Crystal record: MnZnF4 (Pnc2)

MnZnF4 was derived from MnZnF4 (Pnc2) by rearranging the Mn and Zn atoms into a pattern of space group P-1, then relaxing it anew from a structure of space group Pnc2.

How was it computed?
Our DFT code relaxed the cell in r2SCAN, with our DFT code's soft PAW datasets, plane waves to 500 eV, Gaussian smearing of 0.02 eV. A copy was also relaxed with the hybrid HSE06 (our DFT code).

Computing times, on virtual CPUs of a shared Intel Xeon server
Method | k-points | One run
r2SCAN (our DFT code) | 5×5×4 | 4.2 min on 4 CPUs
r2SCAN+rVV10 (our DFT code) | 5×5×4 | 3.6 min on 2 CPUs
HSE06 (our DFT code) | 3×3×3 | 7.2 min on 1 CPU
r2SCAN50 (our DFT code) | 3×3×3 | 5.8 min on 4 CPUs
PBEsol+DMFT (w2dynamics) | 8×6×6 | not given
One run is the wall time to compute the 12-atom cell from scratch, at fixed geometry with those k-points, plus any analysis of its bands, orbitals and charges, which differs between methods. Semilocal runs correct the energies, forces and stresses of HSE06 (our DFT code) and r2SCAN50 (our DFT code) for a coarse k-mesh, and a single run's time leaves them out. DMFT's k-points and times are for primitive cells, which can have fewer atoms, and one run covers its bands and all the iterations of its loop.

The formation energy's elemental references include antiferromagnetic fcc Mn. The HSE06 k-mesh is coarse, which can put its gap about 0.05 eV off. Bulk MnZnF4 (Pnc2) was computed with parallel spins. At its relaxed geometry under PBEsol, the lower of two antiparallel starts ends about 30 meV per magnetic atom lower, so the moment, gap and stability given are not the ground state's.

Where are the atoms?
The crystal is orthorhombic (Pnc2). Its primitive cell in POSCAR format:
MnZnF4
1.0
5.2516 0 0
0 4.8228 0
0 0 5.7146
F Mn Zn
8 2 2
Direct
0.1636 0.2378 0.2704
0.8364 0.7622 0.2704
0.8364 0.7378 0.7704
0.1636 0.2622 0.7704
0.321 0.719 0.5513
0.679 0.281 0.5513
0.679 0.219 0.0513
0.321 0.781 0.0513
0.5 0 0.335
0.5 0.5 0.835
0 0 0.998
0 0.5 0.498

What does the calculation predict?
Property | r2SCAN | HSE06
Band gap (eV) | 1.93 | 3.84
Formation energy (eV/atom) | −2.741 | −2.699
Spin moment per atom (μB) | 0.83 | 0.83
Volume per atom (Å³) | 12.06 | 12.32

In r2SCAN the valence edge is mainly Mn d; the conduction edge is mainly Mn s, Zn s and F s. In GPAW, PBEsol gives a band gap of 0.77 eV (while in our DFT code it gives 0.93 eV). r2SCAN50 typically makes a semiconductor's gap 2.2 eV too wide. The hybrid r2SCAN50 in our DFT code disagrees on the band gap, giving 8.35 eV. PBEsol in our DFT code disagrees on the band gap, giving 0.93 eV. Dynamical mean-field theory (PBEsol+DMFT in w2dynamics; U = 6.8 eV and J = 0.76 eV on Mn d; a static U of 12 eV on F p) describes the paramagnet at 600 K. Such results depend on U and J, and a gap is typically 0.6 eV off. The paramagnet is an insulator, whose gap is set by a wide band with few states. It has a gap of about 5.3 eV and unscreened d moments of up to 4.9 μB.

What is known of its stability?
At 0 K, PBEsol in our DFT code finds no imaginary vibration at the zone centre.